Crystal record: Mo4Al3 (P6/mmm)

This crystal was modelled from Nb4Al3 (P6/mmm) by replacing Nb by Mo.

r2SCAN: meta-GGA DFT (our DFT code), gave the structure
HSE06: hybrid DFT (our DFT code), relaxed for itself
PBEsol: plane-wave DFT (our DFT code), relaxed for itself
PET-MAD-S 1.6: machine-learned potential, relaxed for itself

Computing times, on virtual CPUs of a shared AMD EPYC server
Method | k-points | One run
r2SCAN (our DFT code) | 8×8×7 | 30 s on 1 CPU
PBEsol (our DFT code) | 8×8×7 | 14 s on 1 CPU
r2SCAN+SOC (our DFT code) | 8×8×7 | 38 s on 1 CPU
TM (VASP) | 8×8×7 | not given
HSEsol (our DFT code) | 7×7×6 | 29 s on 4 CPUs
HSE06 (our DFT code) | 7×7×6 | 27 s on 4 CPUs
PET-MAD-S 1.6 | n/a | under 1 s on 1 CPU
One run is the wall time to compute the 7-atom cell from scratch, at fixed geometry with those k-points, plus any analysis of its bands, orbitals and charges, which differs between methods.

HSE06 tends to make a metal's bands too wide and its moments too large, so a GGA is often nearer to measurement. The density of states is a broadened average over interpolated bands, and can be 20% or more from the value at the Fermi level itself.

The crystal is hexagonal (P6/mmm). Its primitive cell in extended XYZ format, in Å:
7
Lattice="5.0002 0 0 -2.5001 4.3303 0 0 0 4.8028" pbc="T T T"
Al 2.5 0 2.401
Al 1.25 2.165 2.401
Al -1.25 2.165 2.401
Mo 0 2.887 0
Mo 2.5 1.443 0
Mo 0 0 1.211
Mo 0 0 3.592

Property | r2SCAN | HSE06 | PBEsol | PET-MAD-S 1.6
Formation energy (eV/atom) | −0.159 | −0.111 | −0.122 | −0.129
Volume per atom (Å³) | 14.86 | 14.67 | 14.67 | 14.93
Bulk modulus (GPa) | n/a | n/a | 206 | 185
Density of states at E_F (states/eV per atom) | 0.55 | 0.48 | 0.56 | n/a
Shear modulus (GPa) | n/a | n/a | 104 | 125
Debye temperature from elasticity (K) | n/a | n/a | 505 | 550

It has no band gap in r2SCAN, and the states at the Fermi level are mainly Mo d. It has none in HSEsol or HSE06 either.

At 0 K, PBEsol finds an imaginary vibration in a supercell of 56 atoms, which may only come from too few k-points, though HSE06 finds no imaginary vibration at the zone centre.